Relaxed structures: Mg2SiO4

Biaxial strain was applied to Mg2SiO4 in the (0001) plane. Positive strain is tensile. The atoms and the rest of the lattice relaxed, so that the only stress is the imposed one.

Mg2SiO4 (P-3m1), +0.5% biaxial strain in the (0001) plane, relaxed in r2SCAN (VASP):
{"group": "P-3m1", "cell": {"a": 5.955, "c": 4.765}, "sites": [["Mg", "1a", 0, 0, 0], ["Mg", "3f", 0, 0.5, 0.5], ["O", "2d", "1/3", "2/3", 0.7337], ["O", "6i", 0.1885, 0.377, 0.2234], ["Si", "2d", "1/3", "2/3", 0.0728]]}

Mg2SiO4 (P-3m1), +0.5% biaxial strain in the (0001) plane, relaxed in PBEsol (VASP):
{"group": "P-3m1", "cell": {"a": 5.969, "c": 4.782}, "sites": [["Mg", "1a", 0, 0, 0], ["Mg", "3f", 0, 0.5, 0.5], ["O", "2d", "1/3", "2/3", 0.732], ["O", "6i", 0.188, 0.3761, 0.223], ["Si", "2d", "1/3", "2/3", 0.072]]}

Mg2SiO4 (P-3m1), +1% biaxial strain in the (0001) plane, relaxed in r2SCAN (VASP):
{"group": "P-3m1", "cell": {"a": 5.984, "c": 4.757}, "sites": [["Mg", "1a", 0, 0, 0], ["Mg", "3f", 0, 0.5, 0.5], ["O", "2d", "1/3", "2/3", 0.7332], ["O", "6i", 0.189, 0.378, 0.2233], ["Si", "2d", "1/3", "2/3", 0.073]]}

Mg2SiO4 (P-3m1), +1% biaxial strain in the (0001) plane, relaxed in PBEsol (VASP):
{"group": "P-3m1", "cell": {"a": 5.999, "c": 4.773}, "sites": [["Mg", "1a", 0, 0, 0], ["Mg", "3f", 0, 0.5, 0.5], ["O", "2d", "1/3", "2/3", 0.7315], ["O", "6i", 0.1885, 0.3771, 0.223], ["Si", "2d", "1/3", "2/3", 0.0722]]}

Mg2SiO4 (P-3m1), +1.5% biaxial strain in the (0001) plane, relaxed in r2SCAN (VASP):
{"group": "P-3m1", "cell": {"a": 6.014, "c": 4.748}, "sites": [["Mg", "1a", 0, 0, 0], ["Mg", "3f", 0, 0.5, 0.5], ["O", "2d", "1/3", "2/3", 0.7329], ["O", "6i", 0.1895, 0.379, 0.2233], ["Si", "2d", "1/3", "2/3", 0.0733]]}

Mg2SiO4 (P-3m1), +1.5% biaxial strain in the (0001) plane, relaxed in PBEsol (VASP):
{"group": "P-3m1", "cell": {"a": 6.029, "c": 4.764}, "sites": [["Mg", "1a", 0, 0, 0], ["Mg", "3f", 0, 0.5, 0.5], ["O", "2d", "1/3", "2/3", 0.7311], ["O", "6i", 0.189, 0.3781, 0.2229], ["Si", "2d", "1/3", "2/3", 0.0725]]}

Mg2SiO4 (P-3m1), +1.5% biaxial strain in the (0001) plane, other dimensions held, relaxed in r2SCAN (VASP):
{"group": "P-3m1", "cell": {"a": 6.014, "c": 4.774}, "sites": [["Mg", "1a", 0, 0, 0], ["Mg", "3f", 0, 0.5, 0.5], ["O", "2d", "1/3", "2/3", 0.7341], ["O", "6i", 0.1896, 0.3792, 0.2234], ["Si", "2d", "1/3", "2/3", 0.0733]]}

Mg2SiO4 (P-3m1), +1.5% biaxial strain in the (0001) plane, other dimensions held, relaxed in PBEsol (VASP):
{"group": "P-3m1", "cell": {"a": 6.029, "c": 4.792}, "sites": [["Mg", "1a", 0, 0, 0], ["Mg", "3f", 0, 0.5, 0.5], ["O", "2d", "1/3", "2/3", 0.7324], ["O", "6i", 0.1891, 0.3782, 0.223], ["Si", "2d", "1/3", "2/3", 0.0725]]}
